Relaxed structures: La2Y3Pt2

In La2Y3Pt2, a fraction x of the Pt atoms was replaced by Pd. Every composition used one cell of 14 atoms with 4 of these sites, and the atoms and the lattice relaxed.

La2Y3Pt2 (P-1), relaxed in PBEsol (Quantum ESPRESSO):
{"group": "P-1", "cell": {"a": 3.726, "b": 6.501, "c": 8.636, "alpha": 72.81, "beta": 77.58, "gamma": 73.39}, "sites": [["La", "2i", 0.3334, 0.514, 0.8175], ["Pt", "2i", 0.3314, 0.0957, 0.2421], ["Y", "1a", 0, 0, 0], ["Y", "2i", 0.1162, 0.2007, 0.566]]}

La2Y3Pt2 (P-1), relaxed in r2SCAN (VASP):
{"group": "P-1", "cell": {"a": 3.792, "b": 6.622, "c": 8.79, "alpha": 99.72, "beta": 102.44, "gamma": 106.59}, "sites": [["La", "2i", 0.1455, 0.4757, 0.8138], ["Pt", "2i", 0.4264, 0.0959, 0.7564], ["Y", "1a", 0, 0, 0], ["Y", "2i", 0.3131, 0.1964, 0.4303]]}

La2Y3Pt2 (P-1), relaxed in OFR2 (VASP):
{"group": "P-1", "cell": {"a": 3.757, "b": 6.539, "c": 8.696, "alpha": 99.85, "beta": 102.47, "gamma": 106.67}, "sites": [["La", "2i", 0.1478, 0.4794, 0.816], ["Pt", "2i", 0.4268, 0.0962, 0.7572], ["Y", "1a", 0, 0, 0], ["Y", "2i", 0.3152, 0.1984, 0.4318]]}

La4Y6PdPt3 (P1), relaxed in r2SCAN (VASP):
14
Lattice="-6.358 1.894 0.0212 -0.0041 7.5621 0.0003 -2.1334 -1.8896 -8.3165" pbc="T T T"
Y -8.478 0.021 -8.289
Y -8.487 3.769 -8.279
La -5.059 -0.003 -6.773
La -5.072 3.786 -6.769
Pt -7.366 1.891 -6.264
Pt -7.369 5.677 -6.263
Y -2.471 1.893 -4.726
Y -2.483 5.671 -4.744
Y -6.02 1.909 -3.585
Y -6.01 5.661 -3.57
Pt -1.116 1.891 -2.025
Pd -1.124 5.674 -1.997
La -3.443 3.745 -1.533
La -3.461 7.604 -1.545

La2Y3PdPt (P-1), relaxed in OFR2 (VASP):
{"group": "P-1", "cell": {"a": 6.561, "b": 7.467, "c": 8.695, "alpha": 102.36, "beta": 99.8, "gamma": 106.61}, "sites": [["La", "2i", 0.4836, 0.08, 0.8171], ["La", "2i", 0.4862, 0.5707, 0.8167], ["Pd", "2i", 0.0961, 0.7136, 0.7591], ["Pt", "2i", 0.0931, 0.2125, 0.7564], ["Y", "1a", 0, 0, 0], ["Y", "1c", 0, 0.5, 0], ["Y", "2i", 0.2021, 0.6605, 0.433], ["Y", "2i", 0.2025, 0.1575, 0.4341]]}

La4Y6Pd3Pt (P1), relaxed in r2SCAN (VASP):
14
Lattice="-6.3901 1.8835 0.0312 -0.0061 7.5131 -0.0004 -2.1304 -1.8761 -8.309" pbc="T T T"
Y -8.508 0.023 -8.269
Y -8.515 3.748 -8.26
La -5.045 0.041 -6.778
La -5.039 3.724 -6.77
Pd -7.412 5.643 -6.267
Pt -7.414 1.882 -6.24
Y -2.501 1.867 -4.704
Y -2.517 5.65 -4.714
Y -6.02 1.881 -3.595
Y -6.01 5.642 -3.578
Pd -1.105 1.883 -2.007
Pd -1.102 5.632 -2.003
La -3.511 3.766 -1.518
La -3.505 7.51 -1.52

La2Y3Pd2 (P-1), relaxed in PBEsol (Quantum ESPRESSO):
{"group": "P-1", "cell": {"a": 3.684, "b": 6.544, "c": 8.612, "alpha": 73.05, "beta": 77.72, "gamma": 73.77}, "sites": [["La", "2i", 0.3392, 0.5027, 0.818], ["Pd", "2i", 0.334, 0.0923, 0.2405], ["Y", "1a", 0, 0, 0], ["Y", "2i", 0.115, 0.2082, 0.5616]]}

La2Y3Pd2 (P-1), relaxed in r2SCAN (VASP):
{"group": "P-1", "cell": {"a": 3.745, "b": 6.672, "c": 8.773, "alpha": 73.28, "beta": 77.71, "gamma": 73.8}, "sites": [["La", "2i", 0.336, 0.5113, 0.8169], ["Pd", "2i", 0.3335, 0.0906, 0.2425], ["Y", "1a", 0, 0, 0], ["Y", "2i", 0.1146, 0.2057, 0.565]]}
